Hf2ZrGe3N8 (P1)

Hf2ZrGe3N8 was derived from Hf3Si3N8 (R3; itself made from Si3N4 by substitution) by replacing 33.3% of the Hf by Zr in an ordered pattern, then replacing Si by Ge.

Method
We optimised the atoms and lattice with plane-wave PBEsol in our DFT code. We then ran the hybrid HSE06@PBE (GPAW) on the result. For comparison we relaxed it with the machine-learned potential MACE-MPA-0.

Computing times, on virtual CPUs of a shared Intel Xeon (Granite Rapids) server
Method | k-points | One run
PBEsol (our DFT code) | 5×5×5 | 2.9 min on 2 CPUs
r2SCAN+D3(BJ)-ATM (our DFT code) | 5×5×5 | 2.9 min on 1 CPU
HSE06@PBE (GPAW) | 3×3×3 | not given
MACE-MPA-0 | n/a | under 1 s on 1 CPU
One run is the wall time to compute the 14-atom cell from scratch, at fixed geometry with those k-points, plus any analysis of its bands, orbitals and charges, which differs between methods.

Properties
Method | Band gap (eV) | Formation energy (eV/atom) | Volume per atom (Å³) | Bulk modulus (GPa)
PBEsol | 2.20 | −0.719 | 12.42 | n/a
HSE06@PBE | 3.41 | n/a | n/a | n/a
MACE-MPA-0 | n/a | −0.653 | 12.73 | 113

In PBEsol the gap is indirect; the valence edge is mainly N p. In VASP, PBEsol gives a formation energy of −0.782 eV/atom.

Stability
At 0 K, MACE-MPA-0 finds no imaginary vibration at the zone centre.

Structure
Triclinic, P1 (No. 1), with a = 5.871 Å, b = 5.882 Å, c = 5.889 Å, α = 106.0°, β = 106.0°, γ = 106.0°
N (0.952, 0.422, 0.556), (0.443, 0.444, 0.443), (0.559, 0.073, 0.989), (0.075, 0.988, 0.560), (0.420, 0.556, 0.951), (0.556, 0.951, 0.419), (0.987, 0.561, 0.076), (0.024, 0.023, 0.024)
Ge (0.323, 0.613, 0.237), (0.238, 0.324, 0.613), (0.613, 0.238, 0.323)
Zr (0.822, 0.171, 0.816)
Hf (0.817, 0.822, 0.172), (0.172, 0.817, 0.821)